Relaxed structures: NbReSi

In NbReSi, one Si atom in 9 (6-fold site) was replaced by Ge or As. All runs used one cell of 27 atoms, in which the atoms and the lattice relaxed.

Ge substituting for Si (6-fold site) in NbReSi (P31m), 1 in 9, relaxed in PBE (GPAW):
{"group": "R3m", "cell": {"a": 11.744, "c": 10.332}, "sites": [["Ge", "3a", 0, 0, 0.1677], ["Nb", "9b", 0.0534, 0.5267, 0.4978], ["Nb", "9b", 0.0638, 0.5319, 0.1679], ["Nb", "9b", 0.0696, 0.5348, 0.8319], ["Re", "9b", 0.1685, 0.0842, 0.9806], ["Re", "9b", 0.1689, 0.0845, 0.3537], ["Re", "9b", 0.1755, 0.0878, 0.6683], ["Si", "3a", 0, 0, 0.5133], ["Si", "3a", 0, 0, 0.8222], ["Si", "18c", 0.0036, 0.3338, 0.9994]]}

As substituting for Si (6-fold site) in NbReSi (P31m), 1 in 9, relaxed in PBE (GPAW):
{"group": "R3m", "cell": {"a": 11.743, "c": 10.333}, "sites": [["As", "3a", 0, 0, 0.1682], ["Nb", "9b", 0.0533, 0.5267, 0.4972], ["Nb", "9b", 0.0631, 0.5316, 0.1686], ["Nb", "9b", 0.0704, 0.5352, 0.8322], ["Re", "9b", 0.1682, 0.0841, 0.9794], ["Re", "9b", 0.169, 0.0845, 0.3546], ["Re", "9b", 0.1762, 0.0881, 0.668], ["Si", "3a", 0, 0, 0.514], ["Si", "3a", 0, 0, 0.8207], ["Si", "18c", 0.0041, 0.3339, 0.9996]]}
